Relaxed structures: Sn2SSe

Biaxial strain was applied to Sn2SSe in the (010) plane. Positive strain is tensile. Indices refer to the conventional cell of the ordered crystal (Pmn21). The atoms and the rest of the lattice relaxed, so that the only stress is the imposed one.

Sn2SSe (Pmn21), -2% biaxial strain in the (010) plane, relaxed in rev-vdW-DF2 (Quantum ESPRESSO):
{"group": "Pmn2_1", "cell": {"a": 4.028, "b": 11.642, "c": 4.327}, "sites": [["S", "2a", 0, 0.4012, 0.0192], ["Se", "2a", 0, 0.8954, 0.4647], ["Sn", "2a", 0, 0.1346, 0.4058], ["Sn", "2a", 0, 0.6255, 0.1102]]}

Sn2SSe (Pmn21), -1% biaxial strain in the (010) plane, relaxed in rev-vdW-DF2 (Quantum ESPRESSO):
{"group": "Pmn2_1", "cell": {"a": 4.069, "b": 11.581, "c": 4.371}, "sites": [["S", "2a", 0, 0.4006, 0.0167], ["Se", "2a", 0, 0.8944, 0.4672], ["Sn", "2a", 0, 0.1341, 0.401], ["Sn", "2a", 0, 0.6256, 0.1151]]}

Sn2SSe (Pmn21), +1% biaxial strain in the (010) plane, relaxed in rev-vdW-DF2 (Quantum ESPRESSO):
{"group": "Pmn2_1", "cell": {"a": 4.152, "b": 11.46, "c": 4.459}, "sites": [["S", "2a", 0, 0.3996, 0.011], ["Se", "2a", 0, 0.8933, 0.4734], ["Sn", "2a", 0, 0.1343, 0.3922], ["Sn", "2a", 0, 0.6257, 0.1235]]}

Sn2SSe (Pmn21), +2% biaxial strain in the (010) plane, relaxed in rev-vdW-DF2 (Quantum ESPRESSO):
{"group": "Pmn2_1", "cell": {"a": 4.193, "b": 11.4, "c": 4.503}, "sites": [["S", "2a", 0, 0.3993, 0.0074], ["Se", "2a", 0, 0.893, 0.4772], ["Sn", "2a", 0, 0.1346, 0.3881], ["Sn", "2a", 0, 0.6259, 0.1273]]}

Sn2SSe (Pmn21), +2% biaxial strain in the (010) plane, other dimensions held, relaxed in rev-vdW-DF2 (Quantum ESPRESSO):
{"group": "Pmn2_1", "cell": {"a": 4.193, "b": 11.522, "c": 4.503}, "sites": [["S", "2a", 0, 0.4003, 0.0085], ["Se", "2a", 0, 0.8936, 0.4757], ["Sn", "2a", 0, 0.1331, 0.3883], ["Sn", "2a", 0, 0.6246, 0.1275]]}
